Relaxed structures: Sc6WSb2

In Sc6WSb2, one Sc atom in 18 (11-fold site) was replaced by Mg, Y or Zr. All runs used one cell of 27 atoms, in which the atoms and the lattice relaxed.

Sc6WSb2 (P31m), relaxed in r2SCAN:
{"group": "P31m", "cell": {"a": 7.607, "c": 4.122}, "sites": [["Sb", "2b", "1/3", "2/3", 0.5001], ["Sc", "3c", 0, 0.3944, 0], ["Sc", "3c", 0, 0.7621, 0.5], ["W", "1a", 0, 0, 0.9999]]}

Sc6WSb2 (P31m), relaxed in PBEsol:
{"group": "P31m", "cell": {"a": 7.545, "c": 4.046}, "sites": [["Sb", "2b", "1/3", "2/3", 0.5002], ["Sc", "3c", 0, 0.3948, 0], ["Sc", "3c", 0, 0.7611, 0.4999], ["W", "1a", 0, 0, 0.9998]]}

Sc6WSb2 (P31m), relaxed in HISS:
{"group": "P31m", "cell": {"a": 7.576, "c": 4.16}, "sites": [["Sb", "2b", "1/3", "2/3", 0.5], ["Sc", "3c", 0, 0.2369, 0.5002], ["Sc", "3c", 0, 0.6069, 0.9998], ["W", "1a", 0, 0, 0.9999]]}

Mg substituting for Sc (11-fold site) in Sc6WSb2 (P31m), 1 in 18, relaxed in r2SCAN:
27
Lattice="7.6122 0.0325 4.1462 -3.7773 6.5426 4.1452 -3.8343 -6.5761 4.1462" pbc="T T T"
Sc -0.897 -1.555 2.07
Sc 1.795 -0.001 2.07
Sc -0.904 1.566 2.055
Sc -2.323 -3.983 4.145
Sc 1.505 -2.607 4.127
Sc -2.991 -0.022 4.146
Sc 4.611 0.021 4.145
Sc 1.514 2.579 4.146
W 0.004 -0.007 4.152
Sc -2.275 3.94 4.158
Sb -0.045 -4.4 6.185
Sb 3.833 -2.161 6.185
Sc -0.887 -1.577 6.248
Sc 1.809 -0.021 6.248
Sc -0.906 1.569 6.197
Sb -3.809 2.16 6.213
Sb 0.034 4.379 6.213
Sb -3.777 -2.201 6.256
Sb 3.795 2.171 6.256
Mg 1.464 -2.536 8.307
Sc -3.005 -0.003 8.291
W -0.052 0.089 8.301
Sc 1.505 2.601 8.291
Sc -0.892 -1.576 10.338
Sc 1.811 -0.015 10.338
Sc -0.919 1.591 10.402
W 0.009 -0.016 12.422

Mg substituting for Sc (11-fold site) in Sc6WSb2 (P31m), 1 in 18, relaxed in PBEsol:
27
Lattice="7.5593 0.0364 4.0629 -3.7474 6.4907 4.0616 -3.8112 -6.5283 4.0629" pbc="T T T"
Sc -0.896 -1.551 2.028
Sc 1.791 0.001 2.028
Sc -0.904 1.565 2.022
Sc 1.495 -2.59 4.037
Sc -2.311 -3.951 4.06
Sc -2.969 -0.028 4.064
W 0.004 -0.007 4.064
Sc 4.577 0.025 4.06
Sc 1.509 2.557 4.064
Sc -2.258 3.91 4.079
Sb -0.048 -4.367 6.054
Sb -3.745 -2.185 6.14
Sb 3.806 -2.142 6.054
Sc -0.881 -1.569 6.119
Sc 1.8 -0.021 6.119
Sc -0.906 1.57 6.061
Sb -3.787 2.138 6.087
Sb 3.765 2.15 6.14
Sb 0.042 4.349 6.087
Mg 1.46 -2.529 8.141
Sc -2.979 -0.002 8.124
W -0.054 0.093 8.132
Sc 1.491 2.579 8.124
Sc -0.887 -1.57 10.134
Sc 1.803 -0.017 10.134
Sc -0.916 1.587 10.196
W 0.007 -0.012 12.177

Y substituting for Sc (11-fold site) in Sc6WSb2 (P31m), 1 in 18, relaxed in r2SCAN:
27
Lattice="7.6368 0.012 4.1466 -3.8082 6.596 4.1469 -3.8288 -6.6077 4.1466" pbc="T T T"
Sc -0.897 -1.568 2.067
Sc 1.807 -0.007 2.067
Sc -0.901 1.561 2.111
Sc -2.326 -4.002 4.144
Sc 1.499 -2.597 4.141
Sc 4.629 0.014 4.144
Sc -2.314 4.008 4.147
Sc -3.007 -0.02 4.158
W 0.001 -0.001 4.151
Sc 1.52 2.594 4.158
Sb -0.036 -4.426 6.176
Sb 3.851 -2.182 6.176
Sc -0.91 -1.559 6.215
Sc 1.805 0.008 6.215
Sc -0.912 1.58 6.215
Sb -3.822 2.194 6.217
Sb 0.011 4.407 6.217
Sb -3.791 -2.202 6.267
Sb 3.802 2.182 6.267
W 3.792 -6.567 8.294
Y 1.544 -2.675 8.298
Sc -3.006 -0.006 8.286
W -0.015 0.026 8.289
Sc 1.508 2.6 8.286
Sc -0.91 1.575 10.335
Sc -0.917 -1.551 10.378
Sc 1.802 0.019 10.378

Y substituting for Sc (11-fold site) in Sc6WSb2 (P31m), 1 in 18, relaxed in PBEsol:
27
Lattice="7.5771 0.0178 4.0674 -3.7735 6.5358 4.068 -3.8039 -6.553 4.0674" pbc="T T T"
Sc -0.894 -1.559 2.025
Sc 1.797 -0.005 2.025
Sc -0.899 1.558 2.073
Sc -2.315 -3.959 4.062
Sc 1.487 -2.576 4.059
Sc -2.987 -0.025 4.08
W 0 0.001 4.071
Sc 4.586 0.025 4.062
Sc 1.515 2.574 4.08
Sc -2.289 3.965 4.069
Sb -0.042 -4.388 6.053
Sb 3.822 -2.158 6.053
Sc -0.905 -1.555 6.094
Sc 1.799 0.006 6.094
Sc -0.907 1.571 6.097
Sb -3.791 2.171 6.099
Sb 0.016 4.368 6.099
Sb -3.759 -2.184 6.151
Sb 3.771 2.164 6.151
W 3.754 -6.502 8.136
Y 1.531 -2.651 8.14
Sc -2.984 -0.01 8.129
W -0.012 0.021 8.133
Sc 1.5 2.579 8.129
Sc -0.906 1.57 10.135
Sc -0.913 -1.545 10.186
Sc 1.795 0.018 10.186

Y substituting for Sc (11-fold site) in Sc6WSb2 (P31m), 1 in 18, relaxed in HISS:
27
Lattice="7.6071 0.0103 4.1835 -3.7947 6.5726 4.1835 -3.8124 -6.5828 4.1835" pbc="T T T"
Sc -0.89 -1.555 2.089
Sc 1.792 -0.007 2.089
Sc -0.894 1.549 2.127
Sc -2.317 -3.999 4.181
Sc 1.489 -2.579 4.181
Sc -2.984 -0.019 4.194
W 0 0 4.189
Sc 4.622 0.007 4.181
Sc 1.508 2.575 4.194
Sc -2.314 4.007 4.18
Sb -0.034 -4.41 6.236
Sb 3.836 -2.176 6.236
Sb -3.777 -2.193 6.32
Sc -0.903 -1.547 6.274
Sc 1.791 0.008 6.274
Sc -0.907 1.571 6.272
Sb -3.81 2.188 6.271
Sb 3.787 2.175 6.32
Sb 0.01 4.393 6.271
W 3.78 -6.546 8.366
Y 1.54 -2.667 8.371
Sc -2.988 -0.004 8.357
W -0.017 0.03 8.361
Sc 1.498 2.586 8.357
Sc -0.902 1.562 10.429
Sc -0.908 -1.538 10.464
Sc 1.786 0.018 10.464

Zr substituting for Sc (11-fold site) in Sc6WSb2 (P31m), 1 in 18, relaxed in r2SCAN:
27
Lattice="7.5961 -0.0152 4.1068 -3.8114 6.6015 4.1071 -3.7849 -6.586 4.1068" pbc="T T T"
W 0.002 -0.004 0.012
Sc -0.906 1.569 2.046
Sc -0.904 -1.572 2.056
Sc 1.813 -0.003 2.056
Sc -2.285 -3.981 4.112
Sc 1.507 -2.61 4.119
Sc -3.001 0.005 4.096
W -0.002 0.004 4.097
Sc 4.59 -0.012 4.112
Sc 1.496 2.602 4.096
Sc -2.309 3.999 4.096
Sb -3.806 -2.188 6.142
Sc -0.903 -1.563 6.138
Sc 1.805 0 6.138
Sb 3.798 2.202 6.142
Sb 0.023 -4.385 6.179
Sb 3.786 -2.212 6.179
Sc -0.901 1.561 6.157
Sb -3.796 2.208 6.159
Sb -0.014 4.391 6.159
Zr 1.491 -2.582 8.213
Sc -3.002 0.015 8.22
W 0.024 -0.042 8.212
Sc 1.488 2.607 8.22
Sc -0.908 -1.564 10.287
Sc 1.808 0.004 10.287
Sc -0.897 1.553 10.279

Zr substituting for Sc (11-fold site) in Sc6WSb2 (P31m), 1 in 18, relaxed in PBEsol:
27
Lattice="7.534 -0.0149 4.0316 -3.7801 6.5473 4.032 -3.7541 -6.5321 4.0316" pbc="T T T"
W 0.003 -0.005 0.009
Sc -0.899 -1.564 2.02
Sc 1.804 -0.003 2.02
Sc -0.902 1.562 2.006
Sc -2.264 -3.947 4.037
Sc 1.496 -2.591 4.044
Sc -2.979 0.008 4.022
W -0.002 0.004 4.025
Sc 4.55 -0.013 4.037
Sc 1.483 2.584 4.022
Sc -2.29 3.966 4.019
Sb -3.775 -2.171 6.029
Sc -0.9 -1.557 6.029
Sc 1.798 0.001 6.029
Sc -0.897 1.554 6.046
Sb -3.765 2.191 6.046
Sb 3.767 2.184 6.029
Sb -0.015 4.356 6.046
Sb 0.021 -4.35 6.066
Sb 3.757 -2.193 6.066
Zr 1.484 -2.57 8.063
Sc -2.982 0.015 8.069
W 0.022 -0.039 8.064
Sc 1.478 2.59 8.069
Sc -0.906 -1.56 10.095
Sc 1.803 0.004 10.095
Sc -0.894 1.549 10.091
